Computed properties of Co2AlSi (Fm-3m)

The starting structure is a calculated one from the Alexandria database (agm002632905).

How was it computed?
We optimised the atoms and lattice with plane-wave PBEsol in Quantum ESPRESSO, keeping the symmetry. We then ran G0W0@PBE (VASP) on the result. For comparison we relaxed it with r2SCAN (our DFT code) and OFR2 (VASP).

Computing times, on virtual CPUs of a shared AMD EPYC server
Method | k-points | One run
PBEsol (Quantum ESPRESSO) | 11×11×11 | not given
r2SCAN (our DFT code) | 11×11×11 | 14 s on 1 CPU
OFR2 (VASP) | 11×11×11 | not given
HSEsol (our DFT code) | 9×9×9 | 32 s on 4 CPUs
HSE06 (our DFT code) | 9×9×9 | 29 s on 4 CPUs
G0W0@PBE (VASP) | 10×10×10 | not given
RPA@PBEsol (VASP) | n/a | not given
One run is the wall time to compute the 4-atom cell from scratch, at fixed geometry with those k-points, plus any analysis of its bands, orbitals and charges, which differs between methods. G0W0@PBE (VASP) takes its exchange and screening from every second k-point along each axis. The RPA's time for a cell covers about twenty starts of its program, on the primitive cell and several k-meshes, which count as one run.

OFR2 is an orbital-free form of r2SCAN, made for metals, which takes the density's Laplacian in place of the kinetic energy density. The density of states is a broadened average over interpolated bands, and can be 20% or more from the value at the Fermi level itself. The spins were started parallel.

Where are the atoms?
The crystal is cubic (Fm-3m). Its primitive cell in POSCAR format:
Co2AlSi
1.0
0 2.7804 2.7804
2.7804 0 2.7804
2.7804 2.7804 0
Al Si Co
1 1 2
Direct
0 0 0
0.5 0.5 0.5
0.25 0.25 0.25
0.75 0.75 0.75

What does the calculation predict?
Property | Method and value
Formation energy (eV/atom) | PBEsol gives −0.600, r2SCAN gives −0.533, OFR2 gives −0.572
Spin moment per atom (μB) | PBEsol gives 0.28, r2SCAN gives 0.31, OFR2 gives 0.30
Volume per atom (Å³) | PBEsol gives 10.75, r2SCAN gives 10.80, OFR2 gives 10.71
Bulk modulus (GPa) | r2SCAN gives 221
Density of states within 0.4 eV of E_F (states/eV per atom) | PBEsol gives 0.50, G0W0@PBE gives 0.40, r2SCAN gives 0.27, OFR2 gives 0.32
Shear modulus (GPa) | r2SCAN gives 123
Debye temperature from elasticity (K) | r2SCAN gives 644

It has no band gap in PBEsol, and the states at the Fermi level are mainly Co d. It has none in HSEsol or HSE06 either.

What is known of its stability?
At 0 K, rVV10 in our DFT code finds no imaginary vibration at the zone centre. The RPA's numerical error is about 5 meV per atom in a crystal with a clear gap and 15 in one without (40 in a magnetic metal), or at times three times that, so it doesn't resolve smaller differences. Its formation energies count from magnetic elements whose own energies can be 0.1 to 0.2 eV per atom off. Per Co atom, the RPA's numerical error is 2 times as large. In RPA@PBEsol (VASP), at the PBEsol geometry and so with some strain energy, this crystal's formation energy from the elements is −0.420 eV/atom, and a state without spin lies 56 meV per Co atom higher.